TaNb3Sb4 (Fdd2)

This crystal was derived from TaNb3P4 (Pmm2; itself made from NbP by substitution) by replacing P by Sb, then rearranging the Nb and Ta atoms into a pattern of space group Fdd2.

We optimised the atoms and lattice with plane-wave PBE, keeping the symmetry. For comparison we relaxed it with the machine-learned potential MACE-MPA-0+D3(BJ).

Computing times, on virtual CPUs of a shared Intel Xeon (Granite Rapids) server
Method | k-points | One run
PBE | 5×5×5 | 3.8 min on 2 CPUs
MACE-MPA-0+D3(BJ) | n/a | under 1 s on 1 CPU
One run is the wall time to compute the 16-atom cell from scratch, at fixed geometry with those k-points, plus any analysis of its bands, orbitals and charges, which differs between methods.

The crystal is orthorhombic (Fdd2). Its primitive cell in extended XYZ format, in Å:
16
Lattice="-3.7205 3.7571 0 -3.7205 -3.7571 0 3.7205 0 12.2763" pbc="T T T"
Sb -0.008 -0.004 1
Sb -3.713 0.004 1
Sb -5.581 0 4.066
Sb -1.86 0 4.07
Sb -1.868 -1.875 7.138
Sb -1.852 1.875 7.138
Sb 0 1.879 10.208
Sb 0 -1.879 10.204
Nb 0.004 -0.009 6.168
Nb -3.725 0.009 6.168
Nb -3.721 -1.879 3.077
Nb -1.864 -1.888 0.03
Nb -5.577 -1.869 0.03
Nb 1.86 0 9.215
Ta -3.721 1.879 3.089
Ta -1.86 0 9.227

Ta has 6 Sb at 2.81 to 2.82 Å; Nb has 6 Sb at 2.80 to 2.82 Å.

Formation energy (eV/atom): PBE gives −0.113, MACE-MPA-0+D3(BJ) gives −0.127
Volume per atom (Å³): PBE gives 21.45, MACE-MPA-0+D3(BJ) gives 20.85
Bulk modulus (GPa): MACE-MPA-0+D3(BJ) gives 167

It has no band gap in PBE.

At 0 K, MACE-MPA-0+D3(BJ) finds no imaginary vibration in a supercell of 64 atoms.